Crystal record: ZnIr2Pd5 (Imma)

This crystal was modelled from Ir3Rh5 (P4/mmm) by replacing Rh by Pd, then relaxing it anew from a structure of space group Cmmm, then replacing 33.3% of the Ir by Zn in an ordered pattern.

How was it computed?
r2SCAN: meta-GGA DFT (VASP), gave the structure
PBEsol: plane-wave DFT (VASP), relaxed for itself
PET-MAD-S 1.6: machine-learned potential, relaxed for itself

Computing times, on virtual CPUs of a shared Intel Xeon server
Method | k-points | One run
r2SCAN (VASP) | 6×6×6 | 4.4 min on 16 CPUs
PBEsol (VASP) | 6×6×6 | 3.2 min on 6 CPUs
PET-MAD-S 1.6 | n/a | under 1 s on 1 CPU
One run is the wall time to compute the 16-atom cell from scratch, at fixed geometry with those k-points, plus any analysis of its bands, orbitals and charges, which differs between methods.

The density of states is a broadened average over interpolated bands, and can be 20% or more from the value at the Fermi level itself.

What does the calculation predict?
Volume per atom (Å³): r2SCAN gives 14.58, PBEsol gives 14.24, PET-MAD-S 1.6 gives 14.42
Bulk modulus (GPa): PET-MAD-S 1.6 gives 193
Density of states within 0.4 eV of E_F (states/eV per atom): r2SCAN gives 1.12, PBEsol gives 1.16

It has no band gap in r2SCAN, and the states at the Fermi level are mainly Pd d and Ir d.

What is known of its stability?
At 0 K, PET-MAD-S 1.6 finds no imaginary vibration at the zone centre.

Where are the atoms?
{"space_group": "Imma (No. 74)", "abc_angstrom": [7.757, 7.761, 7.751], "angles": [90, 90, 90], "sites": [["Pd", "4d", 0.25, 0.25, 0.75], ["Pd", "8f", 0.246, 0, 0], ["Pd", "8h", 0, 0.001, 0.7464], ["Ir", "4c", 0.25, 0.25, 0.25], ["Zn", "4e", 0, 0.25, 0.499], ["Ir", "4e", 0, 0.25, 0.0152]]}